Relaxed structures: GaAlNAs

Superlattices of GaAlNAs and GaInNAs were built with (0001) interfaces. Each has n planes of Al and then n of In, and n was varied. Indices refer to the conventional cell of the ordered crystal (P3m1). Each stands free: its atoms and lattice relaxed, so the two kinds of layer share one in-plane lattice. The two pure crystals are given unstrained, in the same structure.

Ga2AlInN2As2 (P3m1), 1 + 1 superlattice, relaxed in PBEsol (VASP):
{"group": "P3m1", "cell": {"a": 3.602, "c": 12.529}, "sites": [["Al", "1a", 0, 0, 0.7232], ["As", "1c", "2/3", "1/3", 0.336], ["As", "1c", "2/3", "1/3", 0.8112], ["Ga", "1c", "2/3", "1/3", 0.007], ["Ga", "1c", "2/3", "1/3", 0.5353], ["In", "1a", 0, 0, 0.2192], ["N", "1a", 0, 0, 0.048], ["N", "1a", 0, 0, 0.5721]]}

Ga2AlInN2As2 (P3m1), 2 + 2 superlattice, relaxed in PBEsol (VASP):
{"group": "P3m1", "cell": {"a": 3.596, "c": 25.123}, "sites": [["Al", "1a", 0, 0, 0.6179], ["Al", "1a", 0, 0, 0.8547], ["As", "1c", "2/3", "1/3", 0.1618], ["As", "1c", "2/3", "1/3", 0.4247], ["As", "1c", "2/3", "1/3", 0.662], ["As", "1c", "2/3", "1/3", 0.8994], ["Ga", "1c", "2/3", "1/3", 0.2618], ["Ga", "1c", "2/3", "1/3", 0.524], ["Ga", "1c", "2/3", "1/3", 0.7593], ["Ga", "1c", "2/3", "1/3", 0.997], ["In", "1a", 0, 0, 0.103], ["In", "1a", 0, 0, 0.3664], ["N", "1a", 0, 0, 0.0174], ["N", "1a", 0, 0, 0.2802], ["N", "1a", 0, 0, 0.5426], ["N", "1a", 0, 0, 0.7799]]}

Ga2AlInN2As2 (P3m1), 3 + 3 superlattice, relaxed in PBEsol (VASP):
{"group": "P3m1", "cell": {"a": 3.581, "c": 37.912}, "sites": [["Al", "1a", 0, 0, 0.5832], ["Al", "1a", 0, 0, 0.7407], ["Al", "1a", 0, 0, 0.8984], ["As", "1c", "2/3", "1/3", 0.1033], ["As", "1c", "2/3", "1/3", 0.2793], ["As", "1c", "2/3", "1/3", 0.4548], ["As", "1c", "2/3", "1/3", 0.6128], ["As", "1c", "2/3", "1/3", 0.7706], ["As", "1c", "2/3", "1/3", 0.9285], ["Ga", "1c", "2/3", "1/3", 0.1699], ["Ga", "1c", "2/3", "1/3", 0.346], ["Ga", "1c", "2/3", "1/3", 0.5208], ["Ga", "1c", "2/3", "1/3", 0.6773], ["Ga", "1c", "2/3", "1/3", 0.835], ["Ga", "1c", "2/3", "1/3", 0.9933], ["In", "1a", 0, 0, 0.0635], ["In", "1a", 0, 0, 0.2393], ["In", "1a", 0, 0, 0.4153], ["N", "1a", 0, 0, 0.0068], ["N", "1a", 0, 0, 0.1819], ["N", "1a", 0, 0, 0.3581], ["N", "1a", 0, 0, 0.5333], ["N", "1a", 0, 0, 0.6911], ["N", "1a", 0, 0, 0.8488]]}
